Relaxed structures: Ir4SiGe3

In Ir4SiGe3, one Si atom in 4 was replaced by Al or Sb. All runs used one cell of 32 atoms, in which the atoms and the lattice relaxed.

Al substituting for Si in Ir4SiGe3 (R3), 1 in 4, relaxed in r2SCAN:
{"group": "R3", "cell": {"a": 13.754, "c": 8.347}, "sites": [["Al", "3a", 0, 0, 0.1614], ["Ge", "9b", 0.0534, 0.3586, 0.9468], ["Ge", "9b", 0.0539, 0.8596, 0.9468], ["Ge", "9b", 0.1387, 0.1134, 0.6132], ["Ge", "9b", 0.1447, 0.6968, 0.9444], ["Ir", "3a", 0, 0, 0.8404], ["Ir", "9b", 0.0014, 0.5014, 0.8358], ["Ir", "9b", 0.0241, 0.2203, 0.7216], ["Ir", "9b", 0.0254, 0.7222, 0.7205], ["Ir", "9b", 0.03, 0.1426, 0.3917], ["Ir", "9b", 0.1902, 0.4651, 0.7159], ["Si", "9b", 0.0008, 0.5022, 0.1628]]}

Sb substituting for Si in Ir4SiGe3 (R3), 1 in 4, relaxed in PBEsol:
{"group": "R3", "cell": {"a": 13.794, "c": 8.403}, "sites": [["Ge", "9b", 0.0522, 0.3565, 0.9472], ["Ge", "9b", 0.0556, 0.8578, 0.9412], ["Ge", "9b", 0.1404, 0.1134, 0.6132], ["Ge", "9b", 0.1406, 0.6979, 0.9478], ["Ir", "3a", 0, 0, 0.8327], ["Ir", "9b", 0.0041, 0.5007, 0.8338], ["Ir", "9b", 0.023, 0.2197, 0.7235], ["Ir", "9b", 0.0257, 0.7224, 0.7158], ["Ir", "9b", 0.0348, 0.1478, 0.3997], ["Ir", "9b", 0.1914, 0.4612, 0.7174], ["Sb", "3a", 0, 0, 0.1648], ["Si", "9b", 0.1644, 0.83, 0.4946]]}

Sb substituting for Si in Ir4SiGe3 (R3), 1 in 4, relaxed in r2SCAN:
{"group": "R3", "cell": {"a": 13.848, "c": 8.424}, "sites": [["Ge", "9b", 0.0241, 0.386, 0.3869], ["Ge", "9b", 0.0286, 0.8875, 0.3871], ["Ge", "9b", 0.0307, 0.8056, 0.7195], ["Ge", "9b", 0.1922, 0.7227, 0.7259], ["Ir", "3a", 0, 0, 0.1689], ["Ir", "9b", 0.0567, 0.6916, 0.9495], ["Ir", "9b", 0.0642, 0.2045, 0.9483], ["Ir", "9b", 0.1351, 0.4459, 0.9429], ["Ir", "9b", 0.149, 0.0376, 0.5995], ["Ir", "9b", 0.1669, 0.3371, 0.5022], ["Sb", "3a", 0, 0, 0.8335], ["Si", "9b", 0.0015, 0.5036, 0.8373]]}
